Relaxed structures: KNiF3

In KNiF3, one Ni atom in 6 was replaced by Fe, Au or Bi. All runs used one cell of 30 atoms, in which the atoms and the lattice relaxed.

Fe substituting for Ni in KNiF3 (Pm-3m), 1 in 6, spin-polarized, relaxed in PBE (VASP):
{"group": "I4/mmm", "cell": {"a": 5.759, "c": 24.504}, "sites": [["F", "4e", 0, 0, 0.0833], ["F", "4e", 0, 0, 0.2497], ["F", "4e", 0, 0, 0.4158], ["F", "8h", 0.2488, 0.2488, 0.5], ["F", "16m", 0.2498, 0.2498, 0.1668], ["Fe", "2b", 0, 0, 0.5], ["K", "4d", 0, 0.5, 0.25], ["K", "8g", 0, 0.5, 0.086], ["Ni", "2a", 0, 0, 0], ["Ni", "4e", 0, 0, 0.1669], ["Ni", "4e", 0, 0, 0.3325]]}

Bi substituting for Ni in KNiF3 (Pm-3m), 1 in 6, spin-polarized, relaxed in PBE (VASP):
{"group": "I4/m", "cell": {"a": 5.839, "c": 25.665}, "sites": [["Bi", "2b", 0, 0, 0.5], ["F", "4e", 0, 0, 0.0894], ["F", "4e", 0, 0, 0.2476], ["F", "4e", 0, 0, 0.4112], ["F", "8h", 0.1623, 0.3075, 0], ["F", "16i", 0.248, 0.2486, 0.3302], ["K", "4d", 0, 0.5, 0.25], ["K", "8g", 0, 0.5, 0.0986], ["Ni", "2a", 0, 0, 0], ["Ni", "4e", 0, 0, 0.169], ["Ni", "4e", 0, 0, 0.327]]}
